Ag4Cu2Sn2SOTe6 (Cm)

Ag4Cu2Sn2SOTe6 was built from Ag2HgSnSTe3 (Cm) by replacing 50% of the S by O in an ordered pattern, then replacing Hg by Cu.

Method
VASP relaxed the cell in r2SCAN, with PBE PAW potentials (O, S, Cu, Ag, Sn_d, Te), a 520 eV cutoff, Gaussian smearing of 0.1 eV. A copy was also relaxed with PBEsol (VASP) and the machine-learned potential MACE-MPA-0.

Computing times, on virtual CPUs of a shared AMD EPYC server
Method | k-points | One run
r2SCAN (VASP) | 5×5×4 | 7.9 min on 16 CPUs
PBEsol (VASP) | 5×5×4 | 3.8 min on 12 CPUs
HSE06 (VASP) | 3×3×2 | 21 min on 16 CPUs
MACE-MPA-0 | n/a | under 1 s on 1 CPU
One run is the wall time to compute the 16-atom cell from scratch, at fixed geometry with those k-points, plus any analysis of its bands, orbitals and charges, which differs between methods.

An atom moved by 0.9 Å as the cell relaxed, so its bonds may not be those that it was built with. The formation energy's elemental references include the S8 molecule. The density of states is a broadened average over interpolated bands, and can be 20% or more from the value at the Fermi level itself.

Structure
data_Ag4Cu2Sn2SOTe6
_symmetry_space_group_name_H-M 'Cm'
_symmetry_Int_Tables_number 8
_cell_length_a 12.739
_cell_length_b 8.559
_cell_length_c 7.914
_cell_angle_alpha 90
_cell_angle_beta 90.29
_cell_angle_gamma 90
loop_
_atom_site_label
_atom_site_fract_x
_atom_site_fract_y
_atom_site_fract_z
O1 0.1428 0 0.0092
S1 0.6232 0 0.4813
Ag1 0.4973 0.2242 0.4927
Ag2 0.0154 0.1917 0.98
Sn1 0.2327 0 0.2192
Sn2 0.7333 0 0.7344
Te1 0.1112 0 0.5153
Te2 0.5999 0 0.0062
Te3 0.3554 0.2301 0.7553
Te4 0.3575 0.2722 0.2335
Cu1 0.2227 0 0.7893
Cu2 0.7287 0 0.2548

Properties
Property | r2SCAN | PBEsol | MACE-MPA-0
Formation energy (eV/atom) | −0.209 | −0.134 | −0.223
Volume per atom (Å³) | 26.97 | 26.11 | 28.01
Bulk modulus (GPa) | n/a | n/a | 39
Density of states within 0.4 eV of E_F (states/eV per atom) | 0.40 | 0.39 | n/a

It has no band gap in r2SCAN.

Stability
At 0 K, MACE-MPA-0 finds no imaginary vibration at the zone centre.